Relaxed structures: YSc2InN4

Biaxial strain was applied to YSc2InN4 in the (001) plane. Positive strain is tensile. Indices refer to the conventional cell of the ordered crystal (P2/m). On the hexagonal axes of the simpler crystal in which Y and In aren't told apart, (001) is of the type {0001}. The atoms and the rest of the lattice relaxed, so that the only stress is the imposed one.

YSc2InN4 (P2/m), +1.2% biaxial strain in the (001) plane, relaxed in r2SCAN (VASP):
{"group": "P2/m", "cell": {"a": 5.705, "b": 3.336, "c": 5.733, "beta": 110.11}, "sites": [["In", "1a", 0, 0, 0], ["N", "2m", 0.2677, 0, 0.752], ["N", "2n", 0.2629, 0.5, 0.2517], ["Sc", "1e", 0.5, 0.5, 0], ["Sc", "1g", 0.5, 0, 0.5], ["Y", "1f", 0, 0.5, 0.5]]}

YSc2InN4 (P2/m), +1.2% biaxial strain in the (001) plane, relaxed in PBEsol (VASP):
{"group": "P2/m", "cell": {"a": 5.669, "b": 3.315, "c": 5.691, "beta": 110.21}, "sites": [["In", "1a", 0, 0, 0], ["N", "2m", 0.269, 0, 0.7512], ["N", "2n", 0.2641, 0.5, 0.2527], ["Sc", "1e", 0.5, 0.5, 0], ["Sc", "1g", 0.5, 0, 0.5], ["Y", "1f", 0, 0.5, 0.5]]}

YSc2InN4 (P2/m), +2.4% biaxial strain in the (001) plane, relaxed in r2SCAN (VASP):
{"group": "P2/m", "cell": {"a": 5.685, "b": 3.376, "c": 5.801, "beta": 110.43}, "sites": [["In", "1a", 0, 0, 0], ["N", "2m", 0.2677, 0, 0.7516], ["N", "2n", 0.2629, 0.5, 0.2517], ["Sc", "1e", 0.5, 0.5, 0], ["Sc", "1g", 0.5, 0, 0.5], ["Y", "1f", 0, 0.5, 0.5]]}

YSc2InN4 (P2/m), +2.4% biaxial strain in the (001) plane, relaxed in PBEsol (VASP):
{"group": "P2/m", "cell": {"a": 5.647, "b": 3.354, "c": 5.758, "beta": 110.55}, "sites": [["In", "1a", 0, 0, 0], ["N", "2m", 0.2691, 0, 0.7508], ["N", "2n", 0.264, 0.5, 0.2526], ["Sc", "1e", 0.5, 0.5, 0], ["Sc", "1g", 0.5, 0, 0.5], ["Y", "1f", 0, 0.5, 0.5]]}

YSc2InN4 (P2/m), +3.6% biaxial strain in the (001) plane, relaxed in r2SCAN (VASP):
{"group": "P2/m", "cell": {"a": 5.665, "b": 3.416, "c": 5.869, "beta": 110.76}, "sites": [["In", "1a", 0, 0, 0], ["N", "2m", 0.2677, 0, 0.7512], ["N", "2n", 0.2628, 0.5, 0.2516], ["Sc", "1e", 0.5, 0.5, 0], ["Sc", "1g", 0.5, 0, 0.5], ["Y", "1f", 0, 0.5, 0.5]]}

YSc2InN4 (P2/m), +3.6% biaxial strain in the (001) plane, relaxed in PBEsol (VASP):
{"group": "P2/m", "cell": {"a": 5.625, "b": 3.393, "c": 5.826, "beta": 110.88}, "sites": [["In", "1a", 0, 0, 0], ["N", "2m", 0.2691, 0, 0.7504], ["N", "2n", 0.264, 0.5, 0.2526], ["Sc", "1e", 0.5, 0.5, 0], ["Sc", "1g", 0.5, 0, 0.5], ["Y", "1f", 0, 0.5, 0.5]]}

YSc2InN4 (P2/m), +3.6% biaxial strain in the (001) plane, relaxed in LAK (VASP):
{"group": "P2/m", "cell": {"a": 5.712, "b": 3.44, "c": 5.918, "beta": 110.74}, "sites": [["In", "1a", 0, 0, 0], ["N", "2m", 0.2677, 0, 0.7517], ["N", "2n", 0.2634, 0.5, 0.2517], ["Sc", "1e", 0.5, 0.5, 0], ["Sc", "1g", 0.5, 0, 0.5], ["Y", "1f", 0, 0.5, 0.5]]}

YSc2InN4 (P2/m), +3.6% biaxial strain in the (001) plane, other dimensions held, relaxed in r2SCAN (VASP):
{"group": "P2/m", "cell": {"a": 5.749, "b": 3.416, "c": 5.869, "beta": 110.44}, "sites": [["In", "1a", 0, 0, 0], ["N", "2m", 0.2677, 0, 0.7509], ["N", "2n", 0.2627, 0.5, 0.2516], ["Sc", "1e", 0.5, 0.5, 0], ["Sc", "1g", 0.5, 0, 0.5], ["Y", "1f", 0, 0.5, 0.5]]}

YSc2InN4 (P2/m), +3.6% biaxial strain in the (001) plane, other dimensions held, relaxed in PBEsol (VASP):
{"group": "P2/m", "cell": {"a": 5.716, "b": 3.393, "c": 5.826, "beta": 110.53}, "sites": [["In", "1a", 0, 0, 0], ["N", "2m", 0.269, 0, 0.75], ["N", "2n", 0.2639, 0.5, 0.2526], ["Sc", "1e", 0.5, 0.5, 0], ["Sc", "1g", 0.5, 0, 0.5], ["Y", "1f", 0, 0.5, 0.5]]}
